Relaxed structures: MgY6Ru5

Films of MgY6Ru5 with (001) faces were cut to different thicknesses. Each has the bulk's composition, and bare surfaces. Indices refer to the conventional cell of the ordered crystal (Immm). On the cubic axes of the simpler crystal in which Mg and Ru aren't told apart, (001) is of the type {110}. The in-plane lattice was held at the bulk's, and all atoms relaxed.

MgY6Ru5 (Immm), relaxed in PBEsol:
{"group": "Immm", "cell": {"a": 4.825, "b": 6.835, "c": 14.372}, "sites": [["Mg", "2b", 0, 0.5, 0.5], ["Ru", "2c", 0, 0, 0.5], ["Ru", "4i", 0, 0, 0.1614], ["Ru", "4j", 0, 0.5, 0.1665], ["Y", "4g", 0, 0.2666, 0], ["Y", "8l", 0, 0.2417, 0.3269]]}

The (001) surface of MgY6Ru5 (Immm), 7.2 Å film, relaxed in r2SCAN:
12
Lattice="6.9186 0 0 0 4.883 0 0 0 17.977" pbc="T T F"
Y 1.65 0 6.418
Y 5.269 0 6.418
Ru 0 2.441 6.697
Ru 3.459 2.441 6.862
Ru 0 0 8.989
Mg 3.459 0 8.989
Y 1.623 2.441 8.989
Y 5.296 2.441 8.989
Ru 3.459 2.441 11.115
Ru 0 2.441 11.28
Y 1.65 0 11.559
Y 5.269 0 11.559

The (001) surface of MgY6Ru5 (Immm), 7.2 Å film, relaxed in PBEsol:
12
Lattice="6.8346 0 0 0 4.8255 0 0 0 17.977" pbc="T T F"
Y 1.632 0 6.43
Y 5.202 0 6.43
Ru 0 2.413 6.742
Ru 3.417 2.413 6.893
Ru 0 0 8.989
Mg 3.417 0 8.989
Y 1.602 2.413 8.989
Y 5.232 2.413 8.989
Ru 3.417 2.413 11.084
Ru 0 2.413 11.235
Y 1.632 0 11.547
Y 5.202 0 11.547

The (001) surface of MgY6Ru5 (Immm), 14.4 Å film, relaxed in r2SCAN:
24
Lattice="6.9186 0 0 0 4.883 0 0 0 25.1637" pbc="T T F"
Y 1.637 0 6.378
Y 5.282 0 6.378
Ru 0 2.441 6.688
Ru 3.459 2.441 6.894
Mg 3.459 0 8.831
Ru 0 0 8.861
Y 1.62 2.441 8.984
Y 5.299 2.441 8.984
Ru 3.459 2.441 11.337
Ru 0 2.441 11.386
Y 1.681 0 11.454
Y 5.237 0 11.454
Y 1.778 2.441 13.709
Y 5.141 2.441 13.709
Ru 0 0 13.827
Ru 3.459 0 13.778
Y 1.839 0 16.18
Y 5.079 0 16.18
Mg 0 2.441 16.332
Ru 3.459 2.441 16.303
Ru 0 0 18.269
Ru 3.459 0 18.475
Y 1.823 2.441 18.786
Y 5.096 2.441 18.786

The (001) surface of MgY6Ru5 (Immm), 14.4 Å film, relaxed in PBEsol:
24
Lattice="6.8346 0 0 0 4.8255 0 0 0 25.1637" pbc="T T F"
Y 1.62 0 6.422
Y 5.214 0 6.422
Ru 0 2.413 6.768
Ru 3.417 2.413 6.953
Ru 0 0 8.883
Mg 3.417 0 8.861
Y 1.602 2.413 9.022
Y 5.233 2.413 9.022
Ru 0 2.413 11.4
Ru 3.417 2.413 11.351
Y 1.662 0 11.461
Y 5.172 0 11.461
Y 1.755 2.413 13.702
Y 5.08 2.413 13.702
Ru 0 0 13.813
Ru 3.417 0 13.763
Y 1.816 0 16.142
Y 5.019 0 16.142
Mg 0 2.413 16.303
Ru 3.417 2.413 16.281
Ru 0 0 18.211
Ru 3.417 0 18.396
Y 1.797 2.413 18.742
Y 5.038 2.413 18.742

The (001) surface of MgY6Ru5 (Immm), 21.6 Å film, relaxed in r2SCAN:
36
Lattice="6.9186 0 0 0 4.883 0 0 0 32.3505" pbc="T T F"
Y 1.637 0 6.344
Y 5.281 0 6.344
Ru 0 2.441 6.66
Ru 3.459 2.441 6.864
Ru 0 0 8.834
Mg 3.459 0 8.797
Y 1.617 2.441 8.951
Y 5.301 2.441 8.951
Ru 3.459 2.441 11.301
Y 1.679 0 11.428
Y 5.239 0 11.428
Ru 0 2.441 11.354
Y 1.788 2.441 13.669
Y 5.131 2.441 13.669
Ru 0 0 13.835
Ru 3.459 0 13.765
Y 1.842 0 16.175
Y 5.077 0 16.175
Mg 0 2.441 16.175
Ru 3.459 2.441 16.175
Ru 0 0 18.515
Ru 3.459 0 18.586
Y 1.788 2.441 18.681
Y 5.131 2.441 18.681
Y 1.679 0 20.923
Y 5.239 0 20.923
Ru 0 2.441 20.996
Ru 3.459 2.441 21.049
Y 1.617 2.441 23.4
Y 5.301 2.441 23.4
Ru 0 0 23.517
Mg 3.459 0 23.553
Ru 3.459 2.441 25.486
Ru 0 2.441 25.691
Y 1.637 0 26.006
Y 5.281 0 26.006

The (001) surface of MgY6Ru5 (Immm), 21.6 Å film, relaxed in PBEsol:
36
Lattice="6.8346 0 0 0 4.8255 0 0 0 32.3505" pbc="T T F"
Y 1.621 0 6.427
Y 5.214 0 6.427
Ru 0 2.413 6.774
Ru 3.417 2.413 6.956
Ru 0 0 8.89
Mg 3.417 0 8.867
Y 1.6 2.413 9.024
Y 5.235 2.413 9.024
Ru 3.417 2.413 11.349
Ru 0 2.413 11.403
Y 1.661 0 11.471
Y 5.174 0 11.471
Y 1.764 2.413 13.696
Y 5.071 2.413 13.696
Ru 3.417 0 13.788
Ru 0 0 13.856
Y 1.818 0 16.175
Y 5.017 0 16.175
Mg 0 2.413 16.175
Ru 3.417 2.413 16.175
Ru 0 0 18.494
Ru 3.417 0 18.562
Y 1.764 2.413 18.655
Y 5.071 2.413 18.655
Y 1.661 0 20.879
Y 5.174 0 20.879
Ru 0 2.413 20.948
Ru 3.417 2.413 21.001
Y 1.6 2.413 23.327
Y 5.235 2.413 23.327
Ru 0 0 23.46
Mg 3.417 0 23.484
Ru 3.417 2.413 25.395
Ru 0 2.413 25.576
Y 1.621 0 25.923
Y 5.214 0 25.923
